Relaxed structures: Zr2PdSb3

Biaxial strain was applied to Zr2PdSb3 in the (001) plane. Positive strain is tensile. The atoms and the rest of the lattice relaxed, so that the only stress is the imposed one.

Zr2PdSb3 (P-4m2), relaxed in MS-B86bl (VASP):
{"group": "P-4m2", "cell": {"a": 3.926, "c": 8.643}, "sites": [["Pd", "1a", 0, 0, 0], ["Sb", "1b", 0.5, 0.5, 0], ["Sb", "2g", 0, 0.5, 0.6172], ["Zr", "2g", 0, 0.5, 0.2604]]}

Zr2PdSb3 (P-4m2), -1.5% biaxial strain in the (001) plane, relaxed in r2SCAN (our DFT code):
{"group": "P-4m2", "cell": {"a": 3.895, "c": 8.767}, "sites": [["Pd", "1a", 0, 0, 0], ["Sb", "1b", 0.5, 0.5, 0], ["Sb", "2g", 0, 0.5, 0.6169], ["Zr", "2g", 0, 0.5, 0.2621]]}

Zr2PdSb3 (P-4m2), -1.5% biaxial strain in the (001) plane, relaxed in PBEsol (our DFT code):
{"group": "P-4m2", "cell": {"a": 3.853, "c": 8.67}, "sites": [["Pd", "1a", 0, 0, 0], ["Sb", "1b", 0.5, 0.5, 0], ["Sb", "2g", 0, 0.5, 0.6146], ["Zr", "2g", 0, 0.5, 0.2603]]}

Zr2PdSb3 (P-4m2), -1.5% biaxial strain in the (001) plane, relaxed in MS-B86bl (VASP):
{"group": "P-4m2", "cell": {"a": 3.867, "c": 8.772}, "sites": [["Pd", "1a", 0, 0, 0], ["Sb", "1b", 0.5, 0.5, 0], ["Sb", "2g", 0, 0.5, 0.6127], ["Zr", "2g", 0, 0.5, 0.2605]]}

Zr2PdSb3 (P-4m2), -1.5% biaxial strain in the (001) plane, relaxed in SCAN (VASP):
{"group": "P-4m2", "cell": {"a": 3.868, "c": 8.737}, "sites": [["Pd", "1a", 0, 0, 0], ["Sb", "1b", 0.5, 0.5, 0], ["Sb", "2g", 0, 0.5, 0.614], ["Zr", "2g", 0, 0.5, 0.2604]]}

Zr2PdSb3 (P-4m2), -1.5% biaxial strain in the (001) plane, relaxed in HSE06 (our DFT code):
{"group": "P-4m2", "cell": {"a": 3.864, "c": 8.773}, "sites": [["Pd", "1a", 0, 0, 0], ["Sb", "1b", 0.5, 0.5, 0], ["Sb", "2g", 0, 0.5, 0.6152], ["Zr", "2g", 0, 0.5, 0.2637]]}

Zr2PdSb3 (P-4m2), +1.5% biaxial strain in the (001) plane, relaxed in r2SCAN (our DFT code):
{"group": "P-4m2", "cell": {"a": 4.014, "c": 8.537}, "sites": [["Pd", "1a", 0, 0, 0], ["Sb", "1b", 0.5, 0.5, 0], ["Sb", "2g", 0, 0.5, 0.6248], ["Zr", "2g", 0, 0.5, 0.2622]]}

Zr2PdSb3 (P-4m2), +1.5% biaxial strain in the (001) plane, relaxed in PBEsol (our DFT code):
{"group": "P-4m2", "cell": {"a": 3.971, "c": 8.424}, "sites": [["Pd", "1a", 0, 0, 0], ["Sb", "1b", 0.5, 0.5, 0], ["Sb", "2g", 0, 0.5, 0.6238], ["Zr", "2g", 0, 0.5, 0.2607]]}

Zr2PdSb3 (P-4m2), +1.5% biaxial strain in the (001) plane, relaxed in MS-B86bl (VASP):
{"group": "P-4m2", "cell": {"a": 3.984, "c": 8.518}, "sites": [["Pd", "1a", 0, 0, 0], ["Sb", "1b", 0.5, 0.5, 0], ["Sb", "2g", 0, 0.5, 0.6222], ["Zr", "2g", 0, 0.5, 0.2607]]}

Zr2PdSb3 (P-4m2), +1.5% biaxial strain in the (001) plane, relaxed in SCAN (VASP):
{"group": "P-4m2", "cell": {"a": 3.986, "c": 8.494}, "sites": [["Pd", "1a", 0, 0, 0], ["Sb", "1b", 0.5, 0.5, 0], ["Sb", "2g", 0, 0.5, 0.623], ["Zr", "2g", 0, 0.5, 0.2608]]}

Zr2PdSb3 (P-4m2), +1.5% biaxial strain in the (001) plane, relaxed in HSE06 (our DFT code):
{"group": "P-4m2", "cell": {"a": 3.982, "c": 8.544}, "sites": [["Pd", "1a", 0, 0, 0], ["Sb", "1b", 0.5, 0.5, 0], ["Sb", "2g", 0, 0.5, 0.622], ["Zr", "2g", 0, 0.5, 0.2634]]}

Zr2PdSb3 (P-4m2), +3% biaxial strain in the (001) plane, relaxed in r2SCAN (our DFT code):
{"group": "P-4m2", "cell": {"a": 4.073, "c": 8.429}, "sites": [["Pd", "1a", 0, 0, 0], ["Sb", "1b", 0.5, 0.5, 0], ["Sb", "2g", 0, 0.5, 0.6279], ["Zr", "2g", 0, 0.5, 0.2621]]}

Zr2PdSb3 (P-4m2), +3% biaxial strain in the (001) plane, relaxed in PBEsol (our DFT code):
{"group": "P-4m2", "cell": {"a": 4.029, "c": 8.312}, "sites": [["Pd", "1a", 0, 0, 0], ["Sb", "1b", 0.5, 0.5, 0], ["Sb", "2g", 0, 0.5, 0.6275], ["Zr", "2g", 0, 0.5, 0.2609]]}

Zr2PdSb3 (P-4m2), +3% biaxial strain in the (001) plane, relaxed in MS-B86bl (VASP):
{"group": "P-4m2", "cell": {"a": 4.043, "c": 8.403}, "sites": [["Pd", "1a", 0, 0, 0], ["Sb", "1b", 0.5, 0.5, 0], ["Sb", "2g", 0, 0.5, 0.6262], ["Zr", "2g", 0, 0.5, 0.2609]]}

Zr2PdSb3 (P-4m2), +3% biaxial strain in the (001) plane, relaxed in SCAN (VASP):
{"group": "P-4m2", "cell": {"a": 4.045, "c": 8.38}, "sites": [["Pd", "1a", 0, 0, 0], ["Sb", "1b", 0.5, 0.5, 0], ["Sb", "2g", 0, 0.5, 0.6264], ["Zr", "2g", 0, 0.5, 0.2608]]}

Zr2PdSb3 (P-4m2), +3% biaxial strain in the (001) plane, relaxed in HSE06 (our DFT code):
{"group": "P-4m2", "cell": {"a": 4.041, "c": 8.431}, "sites": [["Pd", "1a", 0, 0, 0], ["Sb", "1b", 0.5, 0.5, 0], ["Sb", "2g", 0, 0.5, 0.6253], ["Zr", "2g", 0, 0.5, 0.2629]]}

Zr2PdSb3 (P-4m2), +3% biaxial strain in the (001) plane, other dimensions held, relaxed in r2SCAN (our DFT code):
{"group": "P-4m2", "cell": {"a": 4.073, "c": 8.648}, "sites": [["Pd", "1a", 0, 0, 0], ["Sb", "1b", 0.5, 0.5, 0], ["Sb", "2g", 0, 0.5, 0.626], ["Zr", "2g", 0, 0.5, 0.2618]]}

Zr2PdSb3 (P-4m2), +3% biaxial strain in the (001) plane, other dimensions held, relaxed in PBEsol (our DFT code):
{"group": "P-4m2", "cell": {"a": 4.029, "c": 8.544}, "sites": [["Pd", "1a", 0, 0, 0], ["Sb", "1b", 0.5, 0.5, 0], ["Sb", "2g", 0, 0.5, 0.6249], ["Zr", "2g", 0, 0.5, 0.2601]]}

Zr2PdSb3 (P-4m2), +3% biaxial strain in the (001) plane, other dimensions held, relaxed in MS-B86bl (VASP):
{"group": "P-4m2", "cell": {"a": 4.043, "c": 8.643}, "sites": [["Pd", "1a", 0, 0, 0], ["Sb", "1b", 0.5, 0.5, 0], ["Sb", "2g", 0, 0.5, 0.6232], ["Zr", "2g", 0, 0.5, 0.2602]]}

Zr2PdSb3 (P-4m2), +3% biaxial strain in the (001) plane, other dimensions held, relaxed in SCAN (VASP):
{"group": "P-4m2", "cell": {"a": 4.045, "c": 8.612}, "sites": [["Pd", "1a", 0, 0, 0], ["Sb", "1b", 0.5, 0.5, 0], ["Sb", "2g", 0, 0.5, 0.6239], ["Zr", "2g", 0, 0.5, 0.2602]]}

Zr2PdSb3 (P-4m2), +3% biaxial strain in the (001) plane, other dimensions held, relaxed in HSE06 (our DFT code):
{"group": "P-4m2", "cell": {"a": 4.041, "c": 8.66}, "sites": [["Pd", "1a", 0, 0, 0], ["Sb", "1b", 0.5, 0.5, 0], ["Sb", "2g", 0, 0.5, 0.6228], ["Zr", "2g", 0, 0.5, 0.2633]]}
